Relaxed structures: CaAg2Zn2

Films of CaAg2Zn2 with (100) faces were cut to different thicknesses. Each has the bulk's composition, and bare surfaces. Indices refer to the conventional cell of the ordered crystal (I4/mmm). The in-plane lattice was held at the bulk's, and all atoms relaxed.

CaAg2Zn2 (I4/mmm), relaxed in r2SCAN:
{"group": "I4/mmm", "cell": {"a": 4.225, "c": 11.198}, "sites": [["Ag", "4d", 0, 0.5, 0.25], ["Ca", "2a", 0, 0, 0], ["Zn", "4e", 0, 0, 0.3907]]}

The (100) surface of CaAg2Zn2 (I4/mmm), 4.2 Å film, relaxed in r2SCAN:
10
Lattice="11.1883 0 0 0 4.2274 0 0 0 15.0854" pbc="T T F"
Zn 1.256 2.114 6.323
Zn 9.932 2.114 6.323
Ag 2.773 0 6.618
Ag 8.415 0 6.618
Ca 5.594 2.114 6.804
Ca 0 0 8.282
Ag 2.821 2.114 8.467
Ag 8.367 2.114 8.467
Zn 4.338 0 8.763
Zn 6.85 0 8.763

The (100) surface of CaAg2Zn2 (I4/mmm), 4.2 Å film, relaxed in PBEsol:
10
Lattice="11.1686 0 0 0 4.1707 0 0 0 15.0854" pbc="T T F"
Zn 1.251 2.085 6.318
Zn 9.917 2.085 6.318
Ag 2.778 0 6.626
Ag 8.39 0 6.626
Ca 5.584 2.085 6.82
Ca 0 0 8.266
Ag 2.806 2.085 8.46
Ag 8.363 2.085 8.46
Zn 4.333 0 8.767
Zn 6.836 0 8.767

The (100) surface of CaAg2Zn2 (I4/mmm), 6.3 Å film, relaxed in r2SCAN:
15
Lattice="11.1883 0 0 0 4.2274 0 0 0 17.1708" pbc="T T F"
Zn 1.256 2.114 6.405
Zn 9.932 2.114 6.405
Ag 2.774 0 6.583
Ag 8.414 0 6.583
Ca 5.594 2.114 6.589
Ca 0 0 8.585
Zn 4.394 0 8.585
Zn 6.794 0 8.585
Ag 2.788 2.114 8.585
Ag 8.4 2.114 8.585
Ag 2.774 0 10.588
Ag 8.414 0 10.588
Ca 5.594 2.114 10.582
Zn 1.256 2.114 10.766
Zn 9.932 2.114 10.766

The (100) surface of CaAg2Zn2 (I4/mmm), 6.3 Å film, relaxed in PBEsol:
15
Lattice="11.1686 0 0 0 4.1707 0 0 0 17.1708" pbc="T T F"
Zn 1.249 2.085 6.418
Zn 9.92 2.085 6.418
Ag 2.774 0 6.604
Ag 8.395 0 6.604
Ca 5.584 2.085 6.61
Ca 0 0 8.585
Zn 4.391 0 8.585
Zn 6.778 0 8.585
Ag 2.779 2.085 8.585
Ag 8.389 2.085 8.585
Ag 2.774 0 10.567
Ag 8.395 0 10.567
Ca 5.584 2.085 10.56
Zn 1.249 2.085 10.753
Zn 9.92 2.085 10.753

The (100) surface of CaAg2Zn2 (I4/mmm), 8.3 Å film, relaxed in r2SCAN:
20
Lattice="11.1883 0 0 0 4.2274 0 0 0 19.2562" pbc="T T F"
Zn 1.262 2.114 6.345
Zn 9.926 2.114 6.345
Ag 2.81 0 6.595
Ag 8.378 0 6.595
Ca 5.594 2.114 6.643
Ca 0 0 8.434
Ag 2.817 2.114 8.545
Ag 8.371 2.114 8.545
Zn 4.395 0 8.674
Zn 6.794 0 8.674
Zn 1.2 2.114 10.582
Zn 9.989 2.114 10.582
Ag 2.777 0 10.711
Ag 8.411 0 10.711
Ca 5.594 2.114 10.822
Ca 0 0 12.613
Ag 2.784 2.114 12.662
Ag 8.404 2.114 12.662
Zn 4.332 0 12.912
Zn 6.856 0 12.912

The (100) surface of CaAg2Zn2 (I4/mmm), 8.3 Å film, relaxed in PBEsol:
20
Lattice="11.1686 0 0 0 4.1707 0 0 0 19.2562" pbc="T T F"
Zn 1.254 2.085 6.371
Zn 9.914 2.085 6.371
Ag 2.811 0 6.626
Ag 8.358 0 6.626
Ca 5.584 2.085 6.671
Ca 0 0 8.442
Ag 2.811 2.085 8.557
Ag 8.358 2.085 8.557
Zn 4.392 0 8.687
Zn 6.777 0 8.687
Zn 1.192 2.085 10.569
Zn 9.976 2.085 10.569
Ag 2.774 0 10.699
Ag 8.395 0 10.699
Ca 5.584 2.085 10.814
Ca 0 0 12.585
Ag 2.773 2.085 12.63
Ag 8.395 2.085 12.63
Zn 4.33 0 12.885
Zn 6.838 0 12.885
